Relaxed structures: NbWMoSi6

Films of NbWMoSi6 with (100) faces were cut to different thicknesses. Each has the bulk's composition, and bare surfaces. Indices refer to the conventional cell of the ordered crystal (Fmm2). The in-plane lattice was held at the bulk's, and all atoms relaxed.

The (100) surface of NbWMoSi6 (Fmm2), 4.6 Å film, relaxed in PBEsol (VASP):
18
Lattice="7.8938 0.0009 0 -3.9095 6.8577 0 0 0 15.2757" pbc="T T F"
Nb -1.933 5.71 6.299
Si 0.623 1.166 6.45
Si -0.619 3.381 6.405
Si 0.741 5.721 6.405
Si 3.28 5.74 6.45
Si 3.338 1.216 6.645
Si 4.581 3.357 6.645
Mo 2.021 3.412 6.699
W 5.897 1.161 6.756
W -0.004 4.589 8.519
Si -2.564 4.645 8.631
Mo -3.88 6.841 8.577
Si -1.32 6.785 8.631
Si 1.288 2.311 8.826
Si 2.615 4.595 8.826
Si -1.251 2.292 8.871
Si 1.373 6.81 8.871
Nb 3.968 2.281 8.976

The (100) surface of NbWMoSi6 (Fmm2), 6.8 Å film, relaxed in PBEsol (VASP):
27
Lattice="7.8938 0.0009 0 -3.9095 6.8577 0 0 0 17.5514" pbc="T T F"
Nb -1.943 5.716 6.445
Si 0.617 1.16 6.53
Si 3.326 1.168 6.478
Si -0.608 3.405 6.516
Si 4.617 3.391 6.478
Si 0.725 5.701 6.516
Si 3.282 5.748 6.53
W 5.927 1.144 6.644
Mo 1.985 3.433 6.634
Si 5.28 0.002 8.776
Si 1.326 2.304 8.776
Nb 3.957 2.288 8.776
Si 6.598 2.271 8.776
Si -2.588 4.61 8.776
W 0.017 4.577 8.776
Si 2.64 4.565 8.776
Mo -3.896 6.85 8.776
Si -1.302 6.823 8.776
W 5.927 1.144 10.907
Mo 1.985 3.433 10.918
Si 0.617 1.16 11.022
Si -0.608 3.405 11.036
Si 0.725 5.701 11.036
Si 3.282 5.748 11.022
Si 3.326 1.168 11.073
Si 4.617 3.391 11.073
Nb -1.943 5.716 11.106

The (100) surface of NbWMoSi6 (Fmm2), 9.1 Å film, relaxed in PBEsol (VASP):
36
Lattice="7.8938 0.0009 0 -3.9095 6.8577 0 0 0 19.8271" pbc="T T F"
Nb -1.941 5.714 6.414
Si 0.609 1.15 6.52
Si 3.331 1.189 6.463
Si -0.603 3.41 6.511
Si 4.601 3.376 6.463
Si 0.724 5.693 6.511
Si 3.287 5.76 6.52
Mo 1.979 3.437 6.633
W 5.927 1.143 6.656
Si -2.597 4.595 8.713
Si -1.294 6.838 8.713
Si -1.292 2.275 8.784
Si 1.325 2.295 8.771
Nb 3.96 2.286 8.779
W 0.025 4.572 8.783
Si 2.648 4.57 8.771
Mo -3.904 6.854 8.792
Si 1.368 6.854 8.784
W 5.926 1.144 11.044
Si -0.624 3.425 11.043
Mo 1.998 3.426 11.035
Nb -1.942 5.715 11.048
Si 0.7 5.704 11.043
Si 0.655 1.141 11.056
Si 3.305 1.167 11.114
Si 4.608 3.41 11.114
Si 3.318 5.724 11.056
Mo 7.881 0.008 13.194
W 0.026 4.572 13.171
Si -1.268 2.264 13.316
Si 1.295 2.33 13.307
Si 2.602 4.579 13.307
Si 1.389 6.839 13.316
Nb 3.961 2.286 13.413
Si -2.571 4.618 13.364
Si -1.301 6.804 13.364
